Orthorhombic Dy2FeNi2B6 from first principles

The starting structure is that of Dy2Ni3B6 (Cmmm), with the Ni on one of its sites replaced by Fe.

Method
VASP relaxed the atoms and the lattice in PBE, with PBE PAW potentials (B, Fe_pv, Ni_pv, Dy_3), a 520 eV cutoff, Gaussian smearing of 0.1 eV and 8×5×2 k-points along the computed cell's own vectors. The spins are collinear and spin–orbit coupling is left out, so no moment has an orbital part. An atom's moment is the part within a sphere round it, so the atoms' moments needn't add up to the cell's. In a test, such moments on V to Ni lay typically 0.2 to 0.4 μB from measured ordered moments. In a test, a search of spin orders like the one below ended with antiparallel spins for three in four known antiferromagnets, and with parallel ones for seven in eight ferromagnets.

Computing times, on virtual CPUs of a shared Intel Xeon server
Method | k-points | Work | Runs | Total CPU time
PBE (VASP) | 8×5×2 | 1 cell of 22 atoms, relaxed | 10 | 4.1 h
A total includes any relaxation, mostly from another method's geometry, and further runs for band edges, spin states, other properties or references, whose cells and meshes can differ.

The 4f electrons of Dy are frozen in the core, as in Dy³⁺, so no computed moment includes theirs. By Hund's rules the free ion has 10 μB, from spin and orbit together, and a crystal's field can lower that. The PBE formation energy is against the pure elements, each relaxed by the same method, and has no fitted corrections. In a test on known compounds, such values lay typically 0.05 eV per atom from measured enthalpies, and over 0.18 in one case of ten. It doesn't show whether the crystal is stable against other compounds.

Results
Property | Method and value
Net spin moment of the 22-atom cell, without the 4f electrons of Dy | PBE gives 0.00 μB
Formation energy | PBE gives −0.520 eV/atom
Volume | PBE gives 10.55 Å³ per atom

In PBE the state given has antiparallel spins that cancel, and no gap or one of under 0.1 eV. Its spins started with sizes of 3 μB on Fe. The cell was doubled to hold this order. The crystal was first relaxed from a start with parallel spins, and two other patterns of signs were then tried at that geometry. The lower lay 7 meV per atom of Fe below the first state, so it was relaxed in its turn and is the one given. The first had parallel spins, with a net moment of 2.11 μB for this cell. So small a difference leaves the true order open. The relaxation kept the symmetry of the atoms and their starting spins. Any distortions of under 0.02 Å were then averaged out.

Structure
The crystal is orthorhombic (Cmmm). Its 22-atom cell in JSON:
{"lattice_angstrom": [[0.0, 0.0, 3.4553], [3.8677, -4.341, 0.0], [7.7354, 8.6821, 0.0]], "species": ["B", "B", "B", "B", "B", "B", "B", "B", "B", "B", "B", "B", "Fe", "Fe", "Ni", "Ni", "Ni", "Ni", "Dy", "Dy", "Dy", "Dy"], "fractional": [[0.5, 0.3822, 0.0416], [0.5, 0.6178, 0.4584], [0.5, 0.0833, 0.1911], [0.5, 0.9167, 0.3089], [0.5, 0.3867, 0.1933], [0.5, 0.6133, 0.3067], [0.5, 0.3822, 0.5416], [0.5, 0.6178, 0.9584], [0.5, 0.0833, 0.6911], [0.5, 0.9167, 0.8089], [0.5, 0.3867, 0.6933], [0.5, 0.6133, 0.8067], [0.5, 0.0, 0.0], [0.5, 0.0, 0.5], [0.0, 0.2251, 0.1125], [0.0, 0.7749, 0.3875], [0.0, 0.2251, 0.6125], [0.0, 0.7749, 0.8875], [0.0, 0.278, 0.361], [0.0, 0.722, 0.139], [0.0, 0.278, 0.861], [0.0, 0.722, 0.639]]}

Spin moments in μB, without the 4f electrons of Dy, in the same order of atoms:
PBE: −0.01 0.01 −0.01 0.01 0.00 0.00 0.01 −0.01 0.01 −0.01 0.00 0.00 1.40 −1.40 0.03 −0.03 −0.03 0.03 0.04 −0.04 −0.04 0.04